Relaxed structures: LiAg2Sn

In LiAg2Sn, one Ag atom in 16 was replaced by Rh, Cd or Pt. All runs used one cell of 32 atoms, in which the atoms and the lattice relaxed.

Rh substituting for Ag in LiAg2Sn (Fm-3m), 1 in 16, relaxed in PBE (VASP):
{"group": "F-43m", "cell": {"a": 13.3}, "sites": [["Ag", "4a", 0, 0, 0], ["Ag", "4b", 0, 0, 0.5], ["Ag", "4c", 0.25, 0.25, 0.25], ["Ag", "24f", 0, 0, 0.2461], ["Ag", "24g", 0.0013, 0.25, 0.25], ["Li", "16e", 0.1258, 0.1258, 0.1258], ["Li", "16e", 0.1264, 0.1264, 0.6264], ["Rh", "4d", 0.25, 0.25, 0.75], ["Sn", "16e", 0.1241, 0.1241, 0.3759], ["Sn", "16e", 0.1311, 0.1311, 0.8689]]}

Cd substituting for Ag in LiAg2Sn (Fm-3m), 1 in 16, relaxed in PBE (VASP):
{"group": "F-43m", "cell": {"a": 13.414}, "sites": [["Ag", "4a", 0, 0, 0], ["Ag", "4b", 0, 0, 0.5], ["Ag", "4c", 0.25, 0.25, 0.25], ["Ag", "24f", 0, 0, 0.2512], ["Ag", "24g", 0, 0.25, 0.75], ["Cd", "4d", 0.25, 0.25, 0.75], ["Li", "16e", 0.122, 0.122, 0.622], ["Li", "16e", 0.1256, 0.1256, 0.1256], ["Sn", "16e", 0.1227, 0.1227, 0.8773], ["Sn", "16e", 0.1252, 0.1252, 0.3748]]}

Pt substituting for Ag in LiAg2Sn (Fm-3m), 1 in 16, relaxed in PBE (VASP):
{"group": "F-43m", "cell": {"a": 13.325}, "sites": [["Ag", "4a", 0, 0, 0], ["Ag", "4b", 0, 0, 0.5], ["Ag", "4c", 0.25, 0.25, 0.25], ["Ag", "24f", 0, 0, 0.2475], ["Ag", "24g", 0.0031, 0.25, 0.25], ["Li", "16e", 0.1254, 0.1254, 0.1254], ["Li", "16e", 0.1277, 0.1277, 0.6277], ["Pt", "4d", 0.25, 0.25, 0.75], ["Sn", "16e", 0.1241, 0.1241, 0.3759], ["Sn", "16e", 0.1295, 0.1295, 0.8705]]}
